Relaxed structures: Si4GeSn3

In Si4GeSn3, a fraction x of the Ge atoms was replaced by C. Every composition used one cell of 16 atoms with 2 of these sites, and the atoms and the lattice relaxed.

Si4GeSn3 (Pm), relaxed in PBE (VASP):
{"group": "Pm", "cell": {"a": 7.294, "b": 4.199, "c": 7.305, "beta": 110.14}, "sites": [["Ge", "1a", 0.7386, 0, 0.7615], ["Si", "1a", 0.2384, 0, 0.2617], ["Si", "1a", 0.3816, 0, 0.6104], ["Si", "1a", 0.8759, 0, 0.1307], ["Si", "1b", 0.7621, 0.5, 0.2384], ["Sn", "1b", 0.2625, 0.5, 0.7386], ["Sn", "1b", 0.3801, 0.5, 0.1422], ["Sn", "1b", 0.8609, 0.5, 0.6166]]}

Si4GeSn3 (Pm), relaxed in AM05 (SIESTA):
{"group": "Pm", "cell": {"a": 7.255, "b": 4.179, "c": 7.264, "beta": 110.03}, "sites": [["Ge", "1a", 0.7391, 0, 0.7614], ["Si", "1a", 0.2383, 0, 0.2611], ["Si", "1a", 0.3817, 0, 0.6109], ["Si", "1a", 0.8756, 0, 0.1302], ["Si", "1b", 0.7617, 0.5, 0.2384], ["Sn", "1b", 0.2622, 0.5, 0.7392], ["Sn", "1b", 0.3802, 0.5, 0.1421], ["Sn", "1b", 0.8612, 0.5, 0.6167]]}

Si8GeCSn6 (Cm), relaxed in AM05 (SIESTA):
{"group": "Cm", "cell": {"a": 14.152, "b": 8.2, "c": 8.004, "beta": 124.23}, "sites": [["C", "2a", 0.2621, 0.5, 0.2554], ["Ge", "2a", 0.2615, 0, 0.2637], ["Si", "2a", 0.261, 0, 0.7661], ["Si", "2a", 0.2665, 0.5, 0.7581], ["Si", "2a", 0.3478, 0.5, 0.5573], ["Si", "2a", 0.363, 0.5, 0.1367], ["Si", "2a", 0.3678, 0, 0.6248], ["Si", "2a", 0.3799, 0, 0.1305], ["Si", "4b", 0.4861, 0.2516, 0.2387], ["Sn", "4b", 0.1332, 0.2533, 0.6239], ["Sn", "4b", 0.1411, 0.2724, 0.1531], ["Sn", "4b", 0.4847, 0.2582, 0.738]]}

Si4CSn3 (Pm), relaxed in PBE (VASP):
{"group": "Pm", "cell": {"a": 7.003, "b": 4.057, "c": 7.085, "beta": 111.39}, "sites": [["C", "1b", 0.2096, 0.5, 0.9308], ["Si", "1a", 0.7874, 0, 0.6068], ["Si", "1b", 0.3839, 0.5, 0.7826], ["Si", "1b", 0.7342, 0.5, 0.9992], ["Si", "1b", 0.927, 0.5, 0.7882], ["Sn", "1a", 0.3136, 0, 0.1127], ["Sn", "1a", 0.3858, 0, 0.5525], ["Sn", "1a", 0.7584, 0, 0.2273]]}

Si4CSn3 (Pm), relaxed in AM05 (SIESTA):
{"group": "Pm", "cell": {"a": 6.988, "b": 4.044, "c": 7.019, "beta": 111.45}, "sites": [["C", "1b", 0.2118, 0.5, 0.9348], ["Si", "1a", 0.7867, 0, 0.6066], ["Si", "1b", 0.3841, 0.5, 0.7807], ["Si", "1b", 0.7346, 0.5, 0.999], ["Si", "1b", 0.9277, 0.5, 0.7875], ["Sn", "1a", 0.3138, 0, 0.114], ["Sn", "1a", 0.3869, 0, 0.552], ["Sn", "1a", 0.7542, 0, 0.2255]]}
